Relaxed structures: Ga4AlAs4Sb

One point defect at a time was put into Ga4AlAs4Sb: Sb-on-Ga antisite (site 1 of 4); H interstitial. The perfect cell has 30 atoms. Its lattice was held, and the atoms relaxed.

Ga4AlAs4Sb (P1), relaxed in PBEsol:
30
Lattice="-1.5597 -4.0749 5.525 1.5597 -8.1499 -5.525 10.5726 2.0375 0.0126" pbc="T T T"
As 9.722 -6.113 -4.709
Sb 3.133 -8.15 -3.588
Ga 9.406 -4.076 -3.343
As 7.108 -8.149 -2.463
As 7.108 -4.074 -2.463
Ga 2.703 -10.189 -2.053
Ga 2.703 -6.114 -2.053
As 10.902 -8.149 -1.386
As 10.902 -4.074 -1.386
Ga 6.655 -6.112 -1.135
Ga 6.655 -2.037 -1.135
As 4.364 -10.186 -0.244
As 4.364 -6.111 -0.244
As 4.364 -2.036 -0.244
Al 10.447 -6.112 -0.076
Al 10.447 -2.037 -0.076
As 8.162 -6.113 0.816
As 8.162 -2.038 0.816
Ga 4.064 -8.15 1.115
Ga 4.064 -4.075 1.115
Ga 4.064 0 1.115
Sb 1.574 -8.15 1.937
Sb 1.574 -4.075 1.937
Ga 7.847 -4.076 2.182
Ga 7.847 -0.001 2.182
As 5.548 -4.074 3.062
Ga 1.144 -6.114 3.472
As 9.343 -4.074 4.139
Ga 5.096 -2.037 4.39
Al 8.888 -2.037 5.449

A neutral Sb-on-Ga antisite (site 1 of 4) in Ga4AlAs4Sb (P1), 30-atom cell, relaxed in PBEsol:
30
Lattice="-1.5597 -4.0749 5.525 1.5597 -8.1499 -5.525 10.5726 2.0375 0.0126" pbc="T T T"
As 9.734 -5.901 -4.846
Sb 3.161 -8.187 -3.569
Ga 9.396 -4.026 -3.333
As 7.084 -4.09 -2.514
As 6.998 -8.116 -2.439
Ga 2.726 -6.12 -2.09
Ga 2.756 -10.194 -2.02
As 10.935 -4.086 -1.419
Ga 6.583 -2.078 -1.214
As 0.528 -10.151 -1.065
Ga 6.632 -6.067 -1.11
As 4.39 -10.197 -0.245
As 4.344 -6.1 -0.247
As 4.345 -2.04 -0.23
Al 10.45 -2.076 -0.118
Al 10.46 -6.027 0.006
As 8.147 -2.286 0.634
As 8.156 -6.11 0.82
Ga 4.052 -8.156 1.075
Ga 4.01 -4.076 1.119
Ga 4.061 0.005 1.083
Sb 1.517 -4.074 1.94
Sb 1.593 -8.108 1.975
Ga 7.813 -4.129 2.188
Sb 7.984 -0.022 2.191
As 5.515 -4.086 3.049
Ga 1.118 -6.096 3.51
As 9.305 -4.075 4.145
Ga 5.07 -2.043 4.345
Al 8.921 -2.063 5.5

A neutral H interstitial in Ga4AlAs4Sb (P1), 30-atom cell, relaxed in PBEsol:
31
Lattice="-1.5597 -4.0749 5.525 1.5597 -8.1499 -5.525 10.5726 2.0375 0.0126" pbc="T T T"
As 9.653 -6.086 -4.737
Sb 3.222 -8.098 -3.596
Ga 9.445 -4.09 -3.277
As 7.154 -8.131 -2.471
As 7.109 -4.103 -2.434
Ga 2.801 -10.191 -2.15
Ga 2.641 -6.132 -1.964
As 11.002 -8.127 -1.655
As 10.862 -4.253 -1.259
As 10.853 0.159 -1.242
Ga 6.659 -6.117 -1.095
Ga 6.646 -2.054 -1.15
As 4.362 -10.166 -0.268
As 4.364 -6.146 -0.218
As 4.355 -2.035 -0.245
Al 10.469 -2.049 -0.168
Al 10.401 -9.722 0.097
Al 10.396 -6.538 0.117
As 8.18 -2.081 0.772
As 8.11 -6.106 0.894
H 10.165 -8.153 1.013
Ga 4.091 -4.087 1.115
Ga 4.128 0.026 1.104
Ga 4.059 -8.159 1.164
Sb 1.588 -4.133 1.879
Sb 1.582 -8.156 2.024
Ga 7.85 -0.012 2.043
Ga 7.894 -4.048 2.251
As 5.556 -4.073 3.07
Ga 1.055 -6.083 3.533
Ga 5.084 -2.014 4.351
